Relaxed structures: Na3N

The amount of O in Na3N was varied, by putting it in place of one N atom in cells of 48, 32 and 16 atoms. In each cell the atoms and the lattice relaxed.

Na3N (P6/mmm), relaxed in r2SCAN (VASP):
{"group": "P6/mmm", "cell": {"a": 4.401, "c": 4.726}, "sites": [["N", "1a", 0, 0, 0], ["Na", "1b", 0, 0, 0.5], ["Na", "2c", "1/3", "2/3", 0]]}

Na3N (P6/mmm), relaxed in SCAN (VASP):
{"group": "P6/mmm", "cell": {"a": 4.387, "c": 4.716}, "sites": [["N", "1a", 0, 0, 0], ["Na", "1b", 0, 0, 0.5], ["Na", "2c", "1/3", "2/3", 0]]}

O substituting for N in Na3N (P6/mmm), 8.33% O, relaxed in r2SCAN (VASP):
{"group": "R-3m", "cell": {"a": 15.232, "c": 14.185}, "sites": [["N", "6c", 0, 0, 0.3307], ["N", "9e", 0, 0.5, 0], ["N", "18h", 0.0033, 0.5017, 0.6665], ["Na", "3b", 0, 0, 0.5], ["Na", "6c", 0, 0, 0.1639], ["Na", "9d", 0, 0.5, 0.5], ["Na", "18f", 0, 0.1681, 0], ["Na", "18f", 0, 0.3338, 0], ["Na", "18h", 0.0002, 0.5001, 0.167], ["Na", "36i", 0.0002, 0.1673, 0.6675], ["O", "3a", 0, 0, 0]]}

O substituting for N in Na3N (P6/mmm), 8.33% O, relaxed in PBEsol (VASP):
{"group": "R-3m", "cell": {"a": 15.322, "c": 14.145}, "sites": [["N", "6c", 0, 0, 0.3308], ["N", "9e", 0, 0.5, 0], ["N", "18h", 0.0033, 0.5017, 0.6666], ["Na", "3b", 0, 0, 0.5], ["Na", "6c", 0, 0, 0.1645], ["Na", "9d", 0, 0.5, 0.5], ["Na", "18f", 0, 0.1681, 0], ["Na", "18f", 0, 0.3338, 0], ["Na", "18h", 0.0009, 0.5004, 0.1665], ["Na", "36i", 0, 0.167, 0.3323], ["O", "3a", 0, 0, 0]]}

O substituting for N in Na3N (P6/mmm), 12.5% O, relaxed in r2SCAN (VASP):
{"group": "P6/mmm", "cell": {"a": 8.781, "c": 9.454}, "sites": [["N", "1b", 0, 0, 0.5], ["N", "3f", 0, 0.5, 0], ["N", "3g", 0, 0.5, 0.5], ["Na", "2c", "1/3", "2/3", 0], ["Na", "2d", "1/3", "2/3", 0.5], ["Na", "2e", 0, 0, 0.248], ["Na", "6i", 0, 0.5, 0.2523], ["Na", "6l", 0.1683, 0.3365, 0], ["Na", "6m", 0.167, 0.3339, 0.5], ["O", "1a", 0, 0, 0]]}

O substituting for N in Na3N (P6/mmm), 12.5% O, relaxed in PBEsol (VASP):
{"group": "P6/mmm", "cell": {"a": 8.841, "c": 9.436}, "sites": [["N", "1b", 0, 0, 0.5], ["N", "3f", 0, 0.5, 0], ["N", "3g", 0, 0.5, 0.5], ["Na", "2c", "1/3", "2/3", 0], ["Na", "2d", "1/3", "2/3", 0.5], ["Na", "2e", 0, 0, 0.2493], ["Na", "6i", 0, 0.5, 0.2514], ["Na", "6l", 0.1684, 0.3368, 0], ["Na", "6m", 0.167, 0.3341, 0.5], ["O", "1a", 0, 0, 0]]}

O substituting for N in Na3N (P6/mmm), 25% O, relaxed in r2SCAN (VASP):
{"group": "Fmmm", "cell": {"a": 8.762, "b": 9.477, "c": 15.132}, "sites": [["N", "4b", 0, 0, 0.5], ["N", "8d", 0.25, 0, 0.25], ["Na", "8f", 0.25, 0.25, 0.25], ["Na", "8h", 0, 0.2471, 0], ["Na", "8i", 0, 0, 0.1677], ["Na", "8i", 0, 0, 0.3337], ["Na", "16n", 0.2491, 0, 0.416], ["O", "4a", 0, 0, 0]]}

O substituting for N in Na3N (P6/mmm), 25% O, relaxed in PBEsol (VASP):
{"group": "Fmmm", "cell": {"a": 8.829, "b": 9.442, "c": 15.277}, "sites": [["N", "4b", 0, 0, 0.5], ["N", "8d", 0.25, 0, 0.25], ["Na", "8f", 0.25, 0.25, 0.25], ["Na", "8h", 0, 0.2476, 0], ["Na", "8i", 0, 0, 0.1681], ["Na", "8i", 0, 0, 0.3332], ["Na", "16n", 0.2482, 0, 0.4158], ["O", "4a", 0, 0, 0]]}
